Crystal record: Pd3In3Sn2 (Pmm2)

Pd3In3Sn2 was derived from Pd3Cd3Sn2 (Pmm2; itself made from Ag3Sn by substitution) by replacing Cd by In.

How was it computed?
PBE: plane-wave DFT (VASP), gave the structure
PET-OMAD-S: machine-learned potential, relaxed for itself

Computing times, on virtual CPUs of a shared server
Method | k-points | One run
PBE (VASP) | 9×6×7 | 5.4 min on 2 CPUs
r2SCAN (VASP) | 9×6×7 | 4.3 min on 8 CPUs
PET-OMAD-S | n/a | under 1 s on 1 CPU
One run is the wall time to compute the 8-atom cell from scratch, at fixed geometry with those k-points, plus any analysis of its bands, orbitals and charges, which differs between methods.

The cell's proportions changed by 95% as it relaxed. A machine-learned potential finds that this structure, once disturbed, distorts and gains at least 61 meV per atom. The density of states is a broadened average over interpolated bands, and can be 20% or more from the value at the Fermi level itself.

Where are the atoms?
The crystal is orthorhombic (Pmm2). Its primitive cell in POSCAR format:
Pd3In3Sn2
1.0
3.1365 0 0
0 7.3195 0
0 0 7.8622
Pd In Sn
3 3 2
Direct
0 0.5 0.3328
0 0.2973 0.8323
0 0.7027 0.8323
0.5 0 0.754
0.5 0.2715 0.1248
0.5 0.7285 0.1248
0 0 0.3834
0.5 0.5 0.6155

What does the calculation predict?
Method | Formation energy (eV/atom) | Volume per atom (Å³) | Density of states at E_F (states/eV per atom)
PBE | −0.270 | 22.56 | 0.37
PET-OMAD-S | −0.282 | 21.27 | n/a

It has no band gap in PBE.

What is known of its stability?
At 0 K, PET-OMAD-S finds it unstable, with imaginary vibration at the zone centre (down to 48i cm⁻¹).